NbW2V3C3 (R3)

This crystal was built from NbVC (P3m1; itself made from Nb2C by substitution) by replacing 66.7% of the Nb by W in an ordered pattern.

Method
Structure relaxed by r2SCAN in the program VASP. Relaxed separately: the machine-learned potential PET-OMat-S and TPSS (VASP).

Computing times, on virtual CPUs of a shared Intel Xeon server
Method | k-points | One run
r2SCAN (VASP) | 7×7×7 | not given
r2SCAN (GPAW) | 7×7×7 | 2.8 min on 8 CPUs
TPSS (VASP) | 7×7×7 | not given
PET-OMat-S | n/a | under 1 s on 1 CPU
One run is the wall time to compute the 9-atom cell from scratch, at fixed geometry with those k-points, plus any analysis of its bands, orbitals and charges, which differs between methods.

The formation energy's elemental references include diamond-cubic C. The density of states is a broadened average over interpolated bands, and can be 20% or more from the value at the Fermi level itself.

Structure
The crystal is trigonal (R3). Its primitive cell in JSON:
{"lattice_angstrom": [[-4.4793, 2.5862, 0.0], [-4.4793, -2.5862, 0.0], [2.9862, 0.0, 4.6235]], "species": ["C", "C", "C", "V", "V", "V", "W", "W", "Nb"], "fractional": [[0.3305, 0.3295, 0.9862], [0.6595, 0.6638, 0.9862], [0.9962, 0.9929, 0.9862], [0.2497, 0.9229, 0.754], [0.5896, 0.2481, 0.754], [0.9148, 0.583, 0.754], [0.4183, 0.7517, 0.255], [0.7519, 0.0852, 0.2556], [0.0895, 0.4228, 0.2685]]}

Properties
Property | Method and value
Formation energy (eV/atom) | r2SCAN gives −0.440, PET-OMat-S gives −0.379, TPSS gives −0.394
Volume per atom (Å³) | r2SCAN gives 11.90, PET-OMat-S gives 12.05, TPSS gives 11.90
Bulk modulus (GPa) | PET-OMat-S gives 247
Density of states within 0.4 eV of E_F (states/eV per atom) | r2SCAN gives 0.46, TPSS gives 0.48

It has no band gap in r2SCAN, and the states at the Fermi level are mainly V d and W d.

Stability
At 0 K, PET-OMat-S finds no imaginary vibration in a supercell of 72 atoms. Its r2SCAN energy of mixing from NbVC and WVC in the P3m1 structure is −11 meV/atom.